Relaxed structures: InGa5P4As2

One point defect at a time was put into InGa5P4As2: As-on-P antisite (site 3 of 4); Ga vacancy (site 3 of 5). The perfect cell has 36 atoms. Its lattice was held, and the atoms relaxed.

InGa5P4As2 (Cm), relaxed in r2SCAN:
{"group": "Cm", "cell": {"a": 14.733, "b": 3.942, "c": 9.419, "beta": 105.87}, "sites": [["As", "2a", 0.2346, 0.5, 0.6022], ["As", "2a", 0.3509, 0, 0.3317], ["Ga", "2a", 0.0536, 0.5, 0.1129], ["Ga", "2a", 0.1062, 0.5, 0.7239], ["Ga", "2a", 0.2185, 0, 0.4439], ["Ga", "2a", 0.3944, 0.5, 0.7756], ["Ga", "2a", 0.4507, 0.5, 0.3948], ["In", "2a", 0.2771, 0, 0.0477], ["P", "2a", 0.0153, 0, 0.6524], ["P", "2a", 0.0687, 0, 0.2632], ["P", "2a", 0.1688, 0.5, 0.9805], ["P", "2a", 0.4092, 0, 0.9232]]}

InGa5P4As2 (Cm), relaxed in PBEsol:
{"group": "Cm", "cell": {"a": 14.686, "b": 3.933, "c": 9.392, "beta": 105.86}, "sites": [["As", "2a", 0.2345, 0.5, 0.6025], ["As", "2a", 0.3508, 0, 0.3314], ["Ga", "2a", 0.0535, 0.5, 0.1133], ["Ga", "2a", 0.106, 0.5, 0.7243], ["Ga", "2a", 0.2182, 0, 0.4438], ["Ga", "2a", 0.3945, 0.5, 0.7756], ["Ga", "2a", 0.4508, 0.5, 0.3945], ["In", "2a", 0.2772, 0, 0.0472], ["P", "2a", 0.0153, 0, 0.6523], ["P", "2a", 0.0687, 0, 0.2631], ["P", "2a", 0.169, 0.5, 0.9809], ["P", "2a", 0.4094, 0, 0.923]]}

A neutral As-on-P antisite (site 3 of 4) in InGa5P4As2 (Cm), 36-atom cell, relaxed in r2SCAN:
36
Lattice="-2.5812 0 9.0587 -7.3663 -5.913 -0.0042 7.3663 -5.913 0.0042" pbc="T T T"
In -3.403 -5.91 0.429
In 3.964 -3.945 0.434
In 3.901 -7.884 0.466
Ga 0.492 -9.86 1.022
Ga 0.492 -5.909 1.022
Ga 0.538 -1.971 1.062
P 0.335 -7.884 2.384
P -7.028 -5.909 2.389
P 0.338 -3.946 2.393
As -3.051 -9.855 3.003
As -3.051 -5.913 3.003
As -3.055 -1.971 3.02
Ga -1.742 -7.884 3.574
Ga 5.625 -5.912 3.576
Ga -1.741 -3.943 3.572
Ga 2.073 -7.884 4.03
Ga -5.293 -5.912 4.019
Ga 2.073 -3.943 4.024
As -5.468 -3.947 5.447
As -5.466 -7.884 5.453
As 1.899 -5.908 5.451
P -1.458 -7.884 5.909
P -8.816 -5.906 5.898
P -1.45 -3.949 5.902
Ga -0.301 -9.853 6.557
Ga -0.301 -5.915 6.557
Ga -0.308 -1.971 6.561
Ga -3.557 -7.884 7.025
Ga 3.814 -5.866 6.997
Ga -3.552 -3.989 6.992
P -3.721 -9.844 8.36
P -3.721 -5.924 8.36
As -3.73 -1.971 8.365
P -7.397 -7.884 8.881
P -0.057 -5.901 8.883
P -7.424 -3.954 8.879

A neutral As-on-P antisite (site 3 of 4) in InGa5P4As2 (Cm), 36-atom cell, relaxed in PBEsol:
36
Lattice="-2.5724 0 9.0333 -7.3431 -5.8989 -0.0046 7.3431 -5.8989 0.0046" pbc="T T T"
In -3.389 -5.896 0.424
In 3.954 -3.935 0.429
In 3.888 -7.865 0.462
Ga 0.489 -9.836 1.023
Ga 0.489 -5.894 1.023
Ga 0.537 -1.966 1.064
P 0.335 -7.865 2.376
P -7.006 -5.895 2.38
P 0.337 -3.937 2.385
As -3.043 -9.831 2.992
As -3.043 -5.899 2.992
As -3.046 -1.966 3.01
Ga -1.734 -7.865 3.561
Ga 5.609 -5.897 3.564
Ga -1.734 -3.934 3.559
Ga 2.063 -7.865 4.018
Ga -5.28 -5.898 4.008
Ga 2.063 -3.934 4.012
As -5.451 -7.865 5.44
As 1.891 -5.894 5.439
As -5.452 -3.938 5.434
P -1.452 -7.865 5.891
P -8.786 -5.892 5.879
P -1.442 -3.939 5.883
Ga -0.303 -9.829 6.542
Ga -0.303 -5.902 6.542
Ga -0.311 -1.966 6.547
Ga -3.545 -7.865 7.005
Ga 3.805 -5.85 6.976
Ga -3.538 -3.982 6.971
P -3.706 -9.82 8.335
P -3.706 -5.91 8.335
As -3.715 -1.966 8.34
P -7.371 -7.865 8.86
P -0.056 -5.886 8.862
P -7.399 -3.946 8.857

A neutral Ga vacancy (site 3 of 5) in InGa5P4As2 (Cm), 36-atom cell, spin-polarized, relaxed in r2SCAN:
35
Lattice="-2.5812 0 9.0587 -7.3663 -5.913 -0.0042 7.3663 -5.913 0.0042" pbc="T T T"
In -3.421 -5.913 0.422
In 3.97 -7.869 0.524
In 3.97 -3.957 0.524
Ga 0.5 -9.879 1.022
Ga 0.493 -5.913 1.024
Ga 0.5 -1.947 1.022
P 0.34 -7.89 2.384
P -7.058 -5.913 2.358
P 0.34 -3.937 2.384
As -3.062 -5.913 2.999
As -2.959 -10.031 3.096
As -2.959 -1.795 3.096
Ga -1.747 -7.946 3.571
Ga -1.747 -3.88 3.571
Ga 2.122 -7.884 3.995
Ga -5.341 -5.913 3.97
Ga 2.122 -3.942 3.995
As -5.471 -7.877 5.436
As -5.471 -3.949 5.436
As 1.894 -5.913 5.459
P -8.891 -5.913 5.816
P -1.47 -7.879 5.913
P -1.47 -3.947 5.913
Ga -0.338 -9.882 6.512
Ga -0.338 -1.944 6.512
Ga -0.299 -5.913 6.561
Ga -3.574 -7.884 7.025
Ga 3.822 -5.913 7.036
Ga -3.574 -3.942 7.025
P -3.737 -9.849 8.369
P -3.727 -5.913 8.362
P -3.737 -1.977 8.369
P -7.406 -7.895 8.862
P -0.041 -5.913 8.894
P -7.406 -3.931 8.862

A neutral Ga vacancy (site 3 of 5) in InGa5P4As2 (Cm), 36-atom cell, spin-polarized, relaxed in PBEsol (doubtful):
35
Lattice="-2.5724 0 9.0333 -7.3431 -5.8989 -0.0046 7.3431 -5.8989 0.0046" pbc="T T T"
In -3.406 -5.899 0.416
In 3.966 -7.852 0.538
In 3.966 -3.946 0.538
Ga 0.507 -9.899 1.042
Ga 0.488 -5.899 1.028
Ga 0.507 -1.899 1.042
P 0.347 -7.882 2.373
P -7.172 -5.899 2.414
P 0.347 -3.916 2.373
As -3.055 -5.899 2.987
As -2.907 -10.101 3.119
As -2.907 -1.697 3.119
Ga -1.74 -7.943 3.551
Ga -1.74 -3.855 3.551
Ga -5.354 -5.899 3.908
Ga 2.129 -7.861 3.977
Ga 2.129 -3.936 3.977
As -5.449 -7.851 5.407
As 1.885 -5.899 5.449
As -5.449 -3.947 5.407
P -8.89 -5.899 5.716
P -1.464 -7.865 5.892
P -1.464 -3.933 5.892
Ga -0.34 -9.869 6.484
Ga -0.3 -5.899 6.548
Ga -0.34 -1.928 6.484
Ga -3.562 -7.868 7.006
Ga 3.817 -5.899 7.017
Ga -3.562 -3.93 7.006
P -3.71 -5.899 8.335
P -3.717 -9.829 8.351
P -3.717 -1.969 8.351
P -7.383 -7.875 8.838
P -7.383 -3.923 8.838
P -0.036 -5.899 8.881
